Relaxed structures: Si3N4

Biaxial strain was applied to Si3N4 in the (0001) plane. Positive strain is tensile. The atoms and the rest of the lattice relaxed, so that the only stress is the imposed one.

Si3N4 (P63/m), -0.8% biaxial strain in the (0001) plane, relaxed in PBEsol:
{"group": "P6_3/m", "cell": {"a": 7.564, "c": 2.921}, "sites": [["N", "2d", "1/3", "2/3", 0.75], ["N", "6h", 0.0295, 0.3298, 0.25], ["Si", "6h", 0.1727, 0.4059, 0.75]]}

Si3N4 (P63/m), -1.6% biaxial strain in the (0001) plane, relaxed in PBEsol:
{"group": "P6_3/m", "cell": {"a": 7.503, "c": 2.932}, "sites": [["N", "2d", "1/3", "2/3", 0.75], ["N", "6h", 0.0294, 0.3295, 0.25], ["Si", "6h", 0.1713, 0.4055, 0.75]]}

Si3N4 (P63/m), -2.4% biaxial strain in the (0001) plane, relaxed in PBEsol:
{"group": "P6_3/m", "cell": {"a": 7.442, "c": 2.945}, "sites": [["N", "2d", "1/3", "2/3", 0.75], ["N", "6h", 0.0293, 0.3292, 0.25], ["Si", "6h", 0.1698, 0.4049, 0.75]]}

Si3N4 (P63/m), -2.4% biaxial strain in the (0001) plane, other dimensions held, relaxed in PBEsol:
{"group": "P6_3/m", "cell": {"a": 7.442, "c": 2.91}, "sites": [["N", "2d", "1/3", "2/3", 0.75], ["N", "6h", 0.0278, 0.3291, 0.25], ["Si", "6h", 0.1696, 0.4055, 0.75]]}
